Relaxed structures: HfZr4N5

The amount of Sn in HfZr4N5 was varied, by putting it in place of one Zr atom (site 1 of 2) in cells of 30 and 10 atoms. In each cell the atoms and the lattice relaxed.

Sn substituting for Zr (site 1 of 2) in HfZr4N5 (R-3m), 8.33% Sn, relaxed in PBE (VASP):
30
Lattice="-4.8773 -2.8159 0.002 4.8778 -2.8167 -0.001 1.6216 0.9362 13.4114" pbc="T T T"
Hf -1.627 -2.839 0.059
Hf 1.647 -2.804 0.059
Hf 4.857 -2.807 0.057
N -3.251 -1.879 1.312
N -0.001 -1.876 1.311
N 3.249 -1.879 1.336
Zr -0.004 -3.757 2.69
Zr 3.252 -3.753 2.695
Zr 1.628 -0.94 2.695
N -1.628 -2.817 4.02
N 1.627 -2.816 4.019
N -0.002 -0.001 4.019
Zr -3.254 -1.878 5.338
Zr -0.002 -1.879 5.337
Zr 3.252 -1.878 5.346
N 0 -3.756 6.643
N -1.628 -0.941 6.682
N 1.623 -0.939 6.681
Zr -1.602 -2.831 7.999
Zr 1.597 -2.833 7.997
Zr 4.877 -2.789 7.997
N -3.221 -1.897 9.307
N 3.217 -1.898 9.302
N -0.002 -1.842 9.306
Sn -0.003 -3.757 10.722
Zr -1.629 -0.941 10.726
Zr 1.622 -0.941 10.725
N -1.672 -2.795 12.229
N 1.665 -2.794 12.232
N -0.005 -0.051 12.228

Sn substituting for Zr (site 1 of 2) in HfZr4N5 (R-3m), 25% Sn, relaxed in PBE (VASP):
10
Lattice="1.6372 2.8357 0 -1.6375 2.8359 -0.1248 0.5696 -2.2194 15.1574" pbc="T T T"
Hf -1.276 2.43 0.323
N 0.3 3.41 1.896
Zr 0.251 1.548 3.227
N 0.203 -0.315 4.551
Zr 0.153 3.495 5.776
N 0.102 1.634 7.177
Zr 0.049 -0.226 8.62
N 0.011 3.577 9.523
Sn 1.575 0.784 11.906
N 0.961 -0.752 14.733
